Relaxed structures: Sr8Sb5Te

One point defect at a time was put into Sr8Sb5Te: Sr vacancy (site 1 of 2); Sr vacancy (site 2 of 2); Sb vacancy (site 2 of 2). The perfect cell has 28 atoms. Its lattice was held, and the atoms relaxed.

A neutral Sr vacancy (site 1 of 2) in Sr8Sb5Te (I-4), 28-atom cell, relaxed in r2SCAN:
27
Lattice="9.9964 0 0 0 9.9964 0 0 0 10.0062" pbc="T T T"
Sr 9.252 3.065 0.126
Sb 9.992 9.87 0.091
Sr 0.703 6.697 0.549
Sb 2.451 3.695 1.245
Sb 7.476 6.178 1.249
Sr 4.262 6.737 1.977
Sr 5.72 3.191 2.116
Te 5.025 9.946 2.485
Sr 1.799 0.73 3.01
Sr 8.252 9.229 3.011
Sb 8.893 2.495 3.627
Sb 1.253 7.523 3.794
Sr 8.25 5.694 4.45
Sr 1.754 4.265 4.499
Sb 5.019 4.939 5.091
Sr 4.147 8.259 5.571
Sr 6.24 1.779 5.761
Sb 2.743 1.46 6.181
Sb 7.331 8.555 6.172
Sr 0.532 8.569 6.96
Te 9.986 5.161 7.456
Sr 3.181 4.343 8.049
Sr 6.732 5.702 8.054
Sb 3.7 7.545 8.791
Sb 6.054 2.533 8.931
Sr 3.16 0.747 9.443
Sr 6.766 9.285 9.409

A neutral Sr vacancy (site 1 of 2) in Sr8Sb5Te (I-4), 28-atom cell, relaxed in PBEsol:
27
Lattice="9.8562 0 0 0 9.8562 0 0 0 9.8637" pbc="T T T"
Sr 9.118 3.026 0.106
Sb 9.854 9.729 0.108
Sr 0.697 6.592 0.53
Sb 2.412 3.638 1.231
Sb 7.374 6.088 1.224
Sr 4.201 6.636 1.956
Sr 5.641 3.145 2.098
Te 4.954 9.805 2.453
Sr 1.778 0.715 2.974
Sr 8.132 9.097 2.969
Sb 8.777 2.461 3.562
Sb 1.23 7.409 3.736
Sr 1.73 4.201 4.444
Sr 8.137 5.616 4.385
Sb 4.948 4.876 5.017
Sr 4.087 8.143 5.486
Sr 6.15 1.754 5.67
Sb 2.705 1.429 6.103
Sb 7.23 8.435 6.086
Sr 0.535 8.478 6.859
Te 9.849 5.101 7.335
Sr 3.135 4.28 7.933
Sr 6.638 5.628 7.932
Sb 3.648 7.437 8.667
Sb 5.953 2.506 8.806
Sr 3.117 0.734 9.323
Sr 6.667 9.154 9.282

A neutral Sr vacancy (site 2 of 2) in Sr8Sb5Te (I-4), 28-atom cell, relaxed in r2SCAN:
27
Lattice="9.9964 0 0 0 9.9964 0 0 0 10.0062" pbc="T T T"
Sr 0.742 6.799 0.451
Sr 9.235 3.213 0.552
Sb 2.445 3.78 1.235
Sb 7.456 6.322 1.246
Sr 5.674 3.338 1.953
Te 5.004 0.137 2.379
Sr 4.275 6.934 2.402
Sr 8.201 9.281 3.004
Sr 1.769 0.695 3.057
Sb 1.087 7.458 3.642
Sb 8.661 2.499 3.749
Sr 1.743 4.276 4.447
Sr 8.175 5.709 4.454
Sb 4.988 4.912 5.123
Sr 5.604 1.389 5.573
Sb 7.587 8.599 6.238
Sb 2.401 1.397 6.255
Sr 1.141 8.234 6.823
Sr 9.204 1.757 6.958
Te 0.023 5.043 7.481
Sr 3.255 4.265 8.045
Sr 6.744 5.731 7.999
Sb 6.26 2.491 8.726
Sb 3.896 7.448 8.915
Sr 3.25 0.746 9.432
Sr 6.832 9.267 9.429
Sb 0.04 0.025 9.952

A neutral Sr vacancy (site 2 of 2) in Sr8Sb5Te (I-4), 28-atom cell, relaxed in PBEsol:
27
Lattice="9.8562 0 0 0 9.8562 0 0 0 9.8637" pbc="T T T"
Sr 0.737 6.702 0.431
Sr 9.1 3.179 0.532
Sb 2.408 3.731 1.223
Sb 7.351 6.237 1.224
Sr 5.595 3.299 1.932
Te 4.938 0.14 2.336
Sr 4.213 6.839 2.384
Sr 1.74 0.691 3.005
Sr 8.087 9.15 2.955
Sb 1.06 7.349 3.585
Sb 8.542 2.462 3.69
Sr 1.712 4.212 4.393
Sr 8.061 5.626 4.394
Sb 4.918 4.825 5.058
Sr 5.529 1.365 5.485
Sb 7.497 8.478 6.149
Sb 2.367 1.38 6.169
Sr 1.133 8.115 6.729
Sr 9.067 1.724 6.858
Te 0.018 4.969 7.368
Sr 3.205 4.204 7.935
Sr 6.651 5.655 7.88
Sb 6.166 2.461 8.6
Sb 3.849 7.342 8.804
Sr 3.21 0.736 9.303
Sr 6.735 9.14 9.301
Sb 0.043 0.028 9.809

A neutral Sb vacancy (site 2 of 2) in Sr8Sb5Te (I-4), 28-atom cell, relaxed in r2SCAN:
27
Lattice="9.9964 0 0 0 9.9964 0 0 0 10.0062" pbc="T T T"
Sb 9.954 0.052 0.093
Sr 9.203 3.241 0.517
Sr 0.751 6.818 0.61
Sb 2.384 3.708 1.266
Sb 7.533 6.187 1.267
Sr 5.557 3.294 1.907
Sr 4.317 6.794 1.96
Te 5.129 0.043 2.532
Sr 1.922 0.652 2.969
Sr 8.331 9.17 2.977
Sb 1.349 7.497 3.786
Sr 2 4.337 4.459
Sr 8.27 5.814 4.459
Sb 5.155 4.929 4.983
Sr 4.313 8.104 5.595
Sr 5.533 1.738 5.674
Sb 2.337 1.314 6.173
Sb 7.527 8.818 6.174
Sr 0.735 8.267 6.955
Sr 9.18 1.706 7.083
Te 9.957 4.96 7.404
Sr 6.729 5.704 8.043
Sr 3.212 4.291 8.094
Sb 6.203 2.5 8.79
Sb 3.72 7.504 8.78
Sr 3.134 0.731 9.344
Sr 6.785 9.277 9.411

A neutral Sb vacancy (site 2 of 2) in Sr8Sb5Te (I-4), 28-atom cell, relaxed in PBEsol:
27
Lattice="9.8562 0 0 0 9.8562 0 0 0 9.8637" pbc="T T T"
Sb 9.821 0.048 0.078
Sr 9.067 3.195 0.513
Sr 0.739 6.713 0.59
Sb 2.351 3.659 1.247
Sb 7.42 6.11 1.246
Sr 5.484 3.249 1.887
Sr 4.248 6.698 1.94
Te 5.054 0.04 2.494
Sr 1.892 0.647 2.92
Sr 8.216 9.051 2.938
Sb 1.32 7.392 3.733
Sr 1.959 4.27 4.405
Sr 8.163 5.724 4.394
Sb 5.078 4.863 4.913
Sr 4.242 8.002 5.51
Sr 5.465 1.706 5.581
Sb 2.31 1.289 6.086
Sb 7.416 8.681 6.09
Sr 0.722 8.15 6.871
Sr 9.049 1.688 6.971
Te 9.827 4.893 7.314
Sr 6.64 5.634 7.92
Sr 3.173 4.229 7.971
Sb 6.12 2.467 8.663
Sb 3.67 7.398 8.657
Sr 3.106 0.724 9.219
Sr 6.688 9.14 9.287
